Computed properties of KNaHgF6 (P312)

This crystal was derived from CsNaHgF6 (P312) by replacing Cs by K.

How was it computed?
The geometry is from r2SCAN (500 eV cutoff) under symmetry constraints. Values from the hybrid HSE06 and PBEsol follow a separate relaxation.

Computing times, on virtual CPUs of a shared AMD EPYC server
Method | k-points | One run
r2SCAN | 6×6×5 | 47 s on 1 CPU
PBEsol | 6×6×5 | 31 s on 1 CPU
r2SCAN+SOC | 6×6×5 | 66 s on 1 CPU
HSE06 | 6×6×5 | 47 s on 4 CPUs
HISS+SOC | 6×6×5 | 2.7 min on 12 CPUs
One run is the wall time to compute the 9-atom cell from scratch, at fixed geometry with those k-points, plus any analysis of its bands, orbitals and charges, which differs between methods.

Where are the atoms?
The crystal is trigonal (P312). Its primitive cell in JSON:
{"lattice_angstrom": [[5.8169, 0.0, 0.0], [-2.9085, 5.0376, 0.0], [0.0, 0.0, 5.4832]], "species": ["F", "F", "F", "F", "F", "F", "Na", "K", "Hg"], "fractional": [[0.3774, 0.0269, 0.709], [0.9731, 0.3505, 0.709], [0.6495, 0.6226, 0.709], [0.9731, 0.6226, 0.291], [0.6495, 0.0269, 0.291], [0.3774, 0.3505, 0.291], [0.3333, 0.6667, 0.5], [0.0, 0.0, 0.0], [0.6667, 0.3333, 0.5]]}

What does the calculation predict?
Formation energy (eV/atom): r2SCAN gives −1.878, HSE06 gives −1.653, PBEsol gives −1.748
Volume per atom (Å³): r2SCAN gives 17.85, HSE06 gives 18.43, PBEsol gives 18.07
Bulk modulus (GPa): PBEsol gives 21
Shear modulus (GPa): PBEsol gives 7
Debye temperature from elasticity (K): PBEsol gives 170

It has no band gap in r2SCAN. It has none in HSE06 either. The machine-learned potential SevenNet-0 has no result, as it relaxes the crystal to another structure.

What is known of its stability?
At 0 K, r2SCAN finds no imaginary vibration at the zone centre.